Relaxed structures: Zr4WC5

In Zr4WC5, every Zr atom was replaced by Ti, Nb, Hf or Ta. Each began in the structure of Zr4WC5, and the atoms and the lattice relaxed within its symmetry.

Nb4WC5 (R-3m), relaxed in PBE (Quantum ESPRESSO):
{"group": "R-3m", "cell": {"a": 3.152, "c": 38.685}, "sites": [["C", "3a", 0, 0, 0], ["C", "6c", 0, 0, 0.1984], ["C", "6c", 0, 0, 0.4007], ["Nb", "6c", 0, 0, 0.1005], ["Nb", "6c", 0, 0, 0.2997], ["W", "3b", 0, 0, 0.5]]}

Nb4WC5 (R-3m), held on the lattice of Zr4WC5, relaxed in PBE (Quantum ESPRESSO):
{"group": "R-3m", "cell": {"a": 3.274, "c": 40.154}, "sites": [["C", "3a", 0, 0, 0], ["C", "6c", 0, 0, 0.198], ["C", "6c", 0, 0, 0.4009], ["Nb", "6c", 0, 0, 0.1005], ["Nb", "6c", 0, 0, 0.2996], ["W", "3b", 0, 0, 0.5]]}
